Relaxed structures: GeSi2N4

One point defect at a time was put into GeSi2N4: Si vacancy (4-fold site); Ge vacancy. The perfect cell has 56 atoms. Its lattice was held, and the atoms relaxed.

GeSi2N4 (Imma), relaxed in r2SCAN+D3(BJ):
{"group": "Imma", "cell": {"a": 5.557, "b": 5.577, "c": 7.874}, "sites": [["Ge", "4b", 0, 0, 0.5], ["N", "8h", 0, 0.016, 0.2505], ["N", "8i", 0.2443, 0.25, 0.4888], ["Si", "4c", 0.25, 0.25, 0.25], ["Si", "4e", 0, 0.25, 0.8776]]}

A neutral Si vacancy (4-fold site) in GeSi2N4 (Imma), 56-atom cell, spin-polarized, relaxed in r2SCAN:
{"group": "Fmm2", "cell": {"a": 11.148, "b": 11.188, "c": 15.795}, "sites": [["Ge", "8c", 0, 0.1243, 0.3749], ["Ge", "8c", 0, 0.1251, 0.8765], ["Ge", "16e", 0.2497, 0.1262, 0.125], ["N", "8c", 0, 0.1163, 0.5], ["N", "8c", 0, 0.1175, 0.0002], ["N", "8c", 0, 0.1284, 0.2507], ["N", "8c", 0, 0.1531, 0.7587], ["N", "8d", 0.1214, 0, 0.8807], ["N", "8d", 0.123, 0, 0.3802], ["N", "8d", 0.1265, 0, 0.1186], ["N", "8d", 0.1418, 0, 0.6104], ["N", "16e", 0.1228, 0.2473, 0.3705], ["N", "16e", 0.1275, 0.25, 0.6311], ["N", "16e", 0.2474, 0.1179, 0.9987], ["N", "16e", 0.2491, 0.1331, 0.7497], ["Si", "4a", 0, 0, 0.186], ["Si", "8b", 0.25, 0.25, 0.4362], ["Si", "8c", 0, 0.2479, 0.5646], ["Si", "8d", 0.1249, 0, 0.0001], ["Si", "8d", 0.1265, 0, 0.4978], ["Si", "8d", 0.2476, 0, 0.8129], ["Si", "16e", 0.126, 0.2465, 0.2508]]}

A neutral Si vacancy (4-fold site) in GeSi2N4 (Imma), 56-atom cell, spin-polarized, relaxed in PBE:
{"group": "Fmm2", "cell": {"a": 11.247, "b": 11.286, "c": 15.935}, "sites": [["Ge", "8c", 0, 0.1245, 0.3754], ["Ge", "8c", 0, 0.1255, 0.8754], ["Ge", "16e", 0.2488, 0.1248, 0.6252], ["N", "8c", 0, 0.1168, 0.4998], ["N", "8c", 0, 0.1174, 0.9999], ["N", "8c", 0, 0.1281, 0.2504], ["N", "8c", 0, 0.1534, 0.7577], ["N", "8d", 0.1218, 0, 0.8807], ["N", "8d", 0.1232, 0, 0.3806], ["N", "8d", 0.1257, 0, 0.1183], ["N", "8d", 0.1386, 0, 0.6114], ["N", "16e", 0.1236, 0.2471, 0.3704], ["N", "16e", 0.1275, 0.2492, 0.1311], ["N", "16e", 0.2475, 0.1178, 0.9983], ["N", "16e", 0.2493, 0.1332, 0.75], ["Si", "4a", 0, 0, 0.1855], ["Si", "8b", 0.25, 0.25, 0.4363], ["Si", "8c", 0, 0.2481, 0.5646], ["Si", "8d", 0.125, 0, 0.9999], ["Si", "8d", 0.1262, 0, 0.499], ["Si", "8d", 0.248, 0, 0.8131], ["Si", "16e", 0.1258, 0.2468, 0.2509]]}

A neutral Si vacancy (4-fold site) in GeSi2N4 (Imma), 56-atom cell, spin-polarized, relaxed in r2SCAN+D3(BJ):
{"group": "Fmm2", "cell": {"a": 11.113, "b": 11.154, "c": 15.747}, "sites": [["Ge", "8c", 0, 0.1243, 0.3749], ["Ge", "8c", 0, 0.125, 0.8764], ["Ge", "16e", 0.25, 0.1261, 0.1251], ["N", "8c", 0, 0.1164, 0.5], ["N", "8c", 0, 0.1175, 0.0002], ["N", "8c", 0, 0.1286, 0.2506], ["N", "8c", 0, 0.1522, 0.7582], ["N", "8d", 0.1216, 0, 0.8807], ["N", "8d", 0.1231, 0, 0.3801], ["N", "8d", 0.1266, 0, 0.1186], ["N", "8d", 0.1408, 0, 0.6109], ["N", "16e", 0.1228, 0.2475, 0.3705], ["N", "16e", 0.1275, 0.2499, 0.131], ["N", "16e", 0.2476, 0.1179, 0.9987], ["N", "16e", 0.2491, 0.1331, 0.7497], ["Si", "4a", 0, 0, 0.186], ["Si", "8b", 0.25, 0.25, 0.4363], ["Si", "8c", 0, 0.248, 0.5645], ["Si", "8d", 0.125, 0, 0.0001], ["Si", "8d", 0.1264, 0, 0.4979], ["Si", "8d", 0.2476, 0, 0.8129], ["Si", "16e", 0.1259, 0.2467, 0.2507]]}

A neutral Ge vacancy in GeSi2N4 (Imma), 56-atom cell, spin-polarized, relaxed in r2SCAN:
{"group": "C2/m", "cell": {"a": 11.188, "b": 11.148, "c": 9.678, "beta": 125.31}, "sites": [["Ge", "2a", 0, 0, 0], ["Ge", "4f", 0.25, 0.25, 0.5], ["Ge", "4h", 0, 0.2477, 0.5], ["Ge", "4i", 0.2359, 0.5, 0.9939], ["N", "4i", 0.1319, 0.5, 0.749], ["N", "4i", 0.1327, 0, 0.2495], ["N", "4i", 0.1386, 0, 0.7544], ["N", "4i", 0.1406, 0.5, 0.2641], ["N", "8j", 0.1302, 0.3714, 0.5125], ["N", "8j", 0.1303, 0.372, 0.0111], ["N", "8j", 0.1317, 0.1267, 0.5117], ["N", "8j", 0.1327, 0.1206, 0.0121], ["N", "8j", 0.1329, 0.2491, 0.7494], ["N", "8j", 0.1333, 0.2493, 0.2513], ["Si", "4i", 0.0611, 0, 0.3751], ["Si", "4i", 0.0632, 0.5, 0.3825], ["Si", "8j", 0.0641, 0.2475, 0.8779], ["Si", "8j", 0.2419, 0.3754, 0.2428], ["Si", "8j", 0.2498, 0.1253, 0.2491]]}

A neutral Ge vacancy in GeSi2N4 (Imma), 56-atom cell, spin-polarized, relaxed in PBE:
{"group": "C2/m", "cell": {"a": 11.286, "b": 11.247, "c": 9.763, "beta": 125.31}, "sites": [["Ge", "2a", 0, 0, 0], ["Ge", "4f", 0.25, 0.25, 0.5], ["Ge", "4h", 0, 0.2477, 0.5], ["Ge", "4i", 0.2356, 0.5, 0.9936], ["N", "4i", 0.1318, 0.5, 0.7484], ["N", "4i", 0.1331, 0, 0.2501], ["N", "4i", 0.1385, 0, 0.7538], ["N", "4i", 0.1402, 0.5, 0.2641], ["N", "8j", 0.1304, 0.3715, 0.5128], ["N", "8j", 0.1315, 0.1267, 0.5115], ["N", "8j", 0.1319, 0.3714, 0.0119], ["N", "8j", 0.1326, 0.1208, 0.0125], ["N", "8j", 0.1328, 0.2496, 0.2506], ["N", "8j", 0.1336, 0.2492, 0.75], ["Si", "4i", 0.0609, 0, 0.3751], ["Si", "4i", 0.0641, 0.5, 0.3817], ["Si", "8j", 0.0647, 0.2476, 0.8784], ["Si", "8j", 0.2407, 0.3764, 0.2431], ["Si", "8j", 0.2499, 0.1253, 0.2492]]}

A neutral Ge vacancy in GeSi2N4 (Imma), 56-atom cell, spin-polarized, relaxed in r2SCAN+D3(BJ):
{"group": "C2/m", "cell": {"a": 11.154, "b": 11.113, "c": 9.649, "beta": 125.31}, "sites": [["Ge", "2a", 0, 0, 0], ["Ge", "4f", 0.25, 0.25, 0.5], ["Ge", "4h", 0, 0.2476, 0.5], ["Ge", "4i", 0.2358, 0.5, 0.9939], ["N", "4i", 0.1319, 0.5, 0.7489], ["N", "4i", 0.1327, 0, 0.2496], ["N", "4i", 0.1386, 0, 0.7544], ["N", "4i", 0.1401, 0.5, 0.2635], ["N", "8j", 0.1296, 0.3722, 0.0108], ["N", "8j", 0.1301, 0.3714, 0.5123], ["N", "8j", 0.1318, 0.1266, 0.5117], ["N", "8j", 0.1328, 0.1206, 0.012], ["N", "8j", 0.133, 0.2491, 0.7495], ["N", "8j", 0.1333, 0.2493, 0.2513], ["Si", "4i", 0.061, 0, 0.375], ["Si", "4i", 0.063, 0.5, 0.3823], ["Si", "8j", 0.0639, 0.2475, 0.8777], ["Si", "8j", 0.2418, 0.3754, 0.2428], ["Si", "8j", 0.2498, 0.1253, 0.2492]]}
